Relaxed structures: Al2O3

Films of Al2O3 with (11-20) faces were cut to different thicknesses. Each has the bulk's composition, and bare surfaces. The in-plane lattice was held at the bulk's, and all atoms relaxed.

The (11-20) surface of Al2O3 (R3m), 7.6 Å film, relaxed in PBEsol (Quantum ESPRESSO):
25
Lattice="6.0366 0 0 -1.5112 5.0084 0 0 0 19.0407" pbc="T T F"
O 0.979 0.284 5.905
Al 4.342 4.033 6.419
O 5.037 2.475 6.481
O 2.48 3.326 6.521
Al 1.9 1.558 6.674
O 3.157 0.796 7.856
Al 5.178 1.524 7.902
O 4.061 4.805 8.031
Al 1.608 3.933 8.073
O 0.959 2.088 8.153
Al 2.146 1.414 9.52
O 4.769 2.178 9.52
O 2.609 3.358 9.52
Al 4.479 3.944 9.52
O 0.27 4.492 9.52
O 0.959 2.088 10.887
Al 1.608 3.933 10.968
O 4.061 4.805 11.01
Al 5.178 1.524 11.138
O 3.157 0.796 11.185
Al 1.9 1.558 12.366
O 2.48 3.326 12.52
O 5.037 2.475 12.56
Al 4.342 4.033 12.622
O 0.979 0.284 13.135

The (11-20) surface of Al2O3 (R3m), 9.1 Å film, relaxed in PBEsol (Quantum ESPRESSO):
30
Lattice="6.0366 0 0 -1.5112 5.0084 0 0 0 20.5509" pbc="T T F"
O 0.93 0.325 5.942
Al 4.313 4.051 6.435
O 5.037 2.506 6.455
O 2.469 3.345 6.545
Al 1.898 1.576 6.695
O 3.156 0.819 7.855
Al 5.186 1.545 7.864
Al 1.609 3.958 8.114
O 4.003 4.814 8.057
O 0.962 2.097 8.172
Al 2.136 1.429 9.543
O 4.839 2.239 9.472
Al 4.432 3.953 9.536
O 0.227 4.506 9.499
O 2.554 3.36 9.606
O 3.31 0.856 10.945
Al 5.188 1.448 11.014
Al 1.38 3.933 11.008
O 0.982 2.002 11.052
O 4.084 4.743 11.079
Al 2.364 1.454 12.437
O 0.206 4.601 12.379
O 4.759 2.309 12.493
O 2.4 3.323 12.696
Al 4.43 4.05 12.687
Al 1.142 4.08 13.856
O 3.225 0.841 14.005
O 5.792 0.002 14.096
Al 5.069 1.547 14.116
O 0.174 2.829 14.609
